Relaxed structures: Sn2S2SeTe

In Sn2S2SeTe, one S atom in 8 (site 4 of 4) was replaced by P, As or Br. All runs used one cell of 24 atoms, in which the atoms and the lattice relaxed.

Sn2S2SeTe (P1), relaxed in r2SCAN+D3(BJ):
24
Lattice="-0.0002 7.6531 0.0005 1.6298 3.8261 -6.3933 -12.9022 -1.913 0.091" pbc="T T T"
Te -9.596 5.74 -5.899
Te -9.596 9.566 -5.899
Sn -5.041 3.826 -5.819
Sn -5.041 7.653 -5.818
S -0.103 5.74 -5.692
S -0.103 9.566 -5.692
Se -3.808 1.913 -4.371
Se -3.808 5.74 -4.371
Sn 1.023 3.826 -4.265
Sn 1.023 7.653 -4.265
S -6.975 3.826 -4.053
S -6.975 7.653 -4.053
Se -10.657 0 -2.721
Se -10.657 3.827 -2.721
Sn -5.856 1.913 -2.646
Sn -5.856 5.74 -2.646
S -0.933 3.826 -2.533
S -0.933 7.653 -2.532
Sn 0.171 1.913 -1.111
Te -4.361 3.827 -1.124
Sn 0.171 5.74 -1.11
Te -4.361 7.653 -1.123
S -7.782 1.913 -0.866
S -7.782 5.74 -0.865

P substituting for S (site 4 of 4) in Sn2S2SeTe (P1), 1 in 8, relaxed in r2SCAN+D3(BJ):
24
Lattice="-0.0049 7.6617 -0.0029 1.5477 3.8321 -6.5955 -12.3908 -1.9091 0.0809" pbc="T T T"
Te -8.615 5.754 -6.326
Te -9.085 9.582 -6.164
S -0.046 9.5 -5.958
Sn -5.048 3.864 -5.892
S -0.028 5.825 -5.949
Sn -5.041 7.639 -5.897
Sn 1.047 3.835 -4.511
Se -3.708 9.581 -4.545
Se -3.716 5.753 -4.418
Sn 0.708 7.663 -4.365
S -6.853 3.81 -4.002
S -6.851 7.689 -3.996
Se -10.107 3.94 -3.094
Se -10.106 7.566 -3.102
Sn -5.637 1.919 -2.75
S -0.814 3.825 -2.681
Sn -5.691 5.75 -2.61
S -0.989 7.666 -2.556
Sn -12.02 0.017 -1.195
Sn -12.03 3.825 -1.196
Te -4.277 3.797 -1.074
Te -4.278 0.041 -1.041
S -7.61 5.75 -0.816
P -7.837 1.92 -0.671

P substituting for S (site 4 of 4) in Sn2S2SeTe (P1), 1 in 8, relaxed in rVV10:
24
Lattice="-0.0035 7.8401 -0.0128 1.7025 3.9301 -6.7915 -12.2308 -1.9556 0.413" pbc="T T T"
Te -8.339 5.913 -6.052
S 0.003 5.938 -6.074
S 0.018 9.738 -6.13
Sn -4.838 3.991 -5.978
Sn -4.816 7.791 -5.988
Te -8.749 9.811 -6.007
Se -3.353 9.807 -4.681
Sn 1.143 3.935 -4.605
Sn 0.75 7.841 -4.461
Se -3.474 5.885 -4.408
S -6.649 3.835 -3.935
S -6.649 7.936 -3.914
Sn -5.191 1.96 -2.785
S -0.848 3.928 -2.761
Se -9.861 4.025 -2.793
Se -9.866 7.754 -2.82
Sn -5.515 5.888 -2.553
S -1.029 7.853 -2.643
Sn 0.321 1.98 -1.295
Sn 0.313 5.871 -1.303
Te -4.065 3.894 -0.952
Te -4.069 0.033 -0.888
S -7.537 5.886 -0.738
P -7.918 1.964 -0.562

As substituting for S (site 4 of 4) in Sn2S2SeTe (P1), 1 in 8, relaxed in r2SCAN+D3(BJ):
24
Lattice="-0.0067 7.6712 -0.0043 1.6058 3.8376 -6.602 -12.4343 -1.9094 0.1772" pbc="T T T"
Te -8.747 5.767 -6.103
Te -9.074 9.597 -6.053
Sn -5.058 3.887 -5.916
S 0.024 5.82 -5.911
Sn -5.052 7.633 -5.919
S 0.015 9.521 -5.929
Se -3.613 9.592 -4.646
Se -3.714 5.76 -4.418
Sn -11.332 1.931 -4.298
Sn 0.756 7.672 -4.325
S -6.8 3.764 -3.943
S -6.801 7.751 -3.934
Se -10.121 3.935 -2.939
Se -10.124 7.593 -2.948
Sn -5.409 1.921 -2.8
S -0.793 3.834 -2.663
Sn -5.677 5.758 -2.591
S -0.971 7.676 -2.539
Sn -12.072 0.027 -1.052
Sn -12.08 3.825 -1.055
Te -4.266 0.034 -1
Te -4.263 3.813 -1.032
S -7.624 5.758 -0.822
As -8.058 1.924 -0.743

As substituting for S (site 4 of 4) in Sn2S2SeTe (P1), 1 in 8, relaxed in rVV10:
24
Lattice="-0.0066 7.8912 -0.0155 1.7475 3.9573 -6.758 -12.269 -1.9641 0.4911" pbc="T T T"
S 0.055 9.825 -6.092
S 0.044 5.967 -6.038
Sn -4.803 7.85 -5.96
Sn -4.825 4.01 -5.945
Te -8.452 5.957 -5.877
Te -8.744 9.881 -5.891
Se -3.317 9.871 -4.671
Se -3.466 5.924 -4.376
Sn 0.784 7.895 -4.423
Sn -11.087 2.001 -4.066
S -6.619 3.839 -3.863
S -6.621 8.009 -3.842
Sn -5.11 1.973 -2.748
Se -9.873 4.045 -2.658
S -0.825 3.958 -2.724
Se -9.875 7.829 -2.688
S -1.011 7.906 -2.618
Sn -5.496 5.928 -2.514
Sn 0.31 5.909 -1.257
Sn 0.321 1.996 -1.246
Te -4.044 3.931 -0.91
Te -4.049 0.03 -0.846
As -8.085 1.969 -0.663
S -7.539 5.923 -0.737

Br substituting for S (site 4 of 4) in Sn2S2SeTe (P1), 1 in 8, relaxed in r2SCAN+D3(BJ):
24
Lattice="-0.0004 7.6996 -0.0003 1.6711 3.8499 -6.4371 -13.1059 -1.9248 0.1185" pbc="T T T"
Te -9.818 1.925 -5.867
Sn -4.975 3.745 -5.807
Te -9.833 5.776 -5.847
Sn -4.975 7.805 -5.807
S -0.126 5.771 -5.691
S -0.126 9.628 -5.698
Se -3.84 5.774 -4.46
Se -3.67 9.625 -4.374
Sn 0.99 3.852 -4.258
Sn 0.968 7.698 -4.258
S -6.978 3.815 -4.171
S -6.978 7.734 -4.171
Sn -5.798 1.925 -2.776
Se -10.913 -0.006 -2.682
Se -10.907 3.857 -2.682
Sn -5.915 5.775 -2.714
S -0.969 3.855 -2.506
S -0.981 7.695 -2.506
Sn 0.126 1.924 -1.073
Te -4.421 3.849 -1.15
Sn 0.131 5.776 -1.076
Te -4.423 7.701 -1.149
Br -8.078 1.924 -0.961
S -7.833 5.774 -0.815

Br substituting for S (site 4 of 4) in Sn2S2SeTe (P1), 1 in 8, relaxed in rVV10:
24
Lattice="-0.0046 7.9152 0.0017 1.6997 3.9551 -6.607 -12.6898 -1.9714 0.2915" pbc="T T T"
Te -9.323 1.989 -5.877
Sn -4.741 3.853 -5.862
Sn -4.74 8.024 -5.861
S -0.144 9.9 -5.866
Te -9.361 5.937 -5.83
S -0.149 5.925 -5.845
Se -3.579 5.937 -4.467
Sn 1.024 3.962 -4.377
Sn 0.965 7.909 -4.38
Se -3.413 9.898 -4.396
S -6.797 3.931 -4.159
S -6.8 7.945 -4.16
Sn -5.576 1.981 -2.749
Sn -5.702 5.939 -2.681
Se -10.45 -0.014 -2.602
Se -10.437 3.986 -2.599
S -0.991 3.97 -2.576
S -1.02 7.899 -2.573
Sn 0.128 1.979 -1.114
Te -4.164 3.959 -1.096
Sn 0.144 5.936 -1.112
Te -4.171 7.921 -1.093
Br -7.9 1.98 -0.922
S -7.661 5.939 -0.761
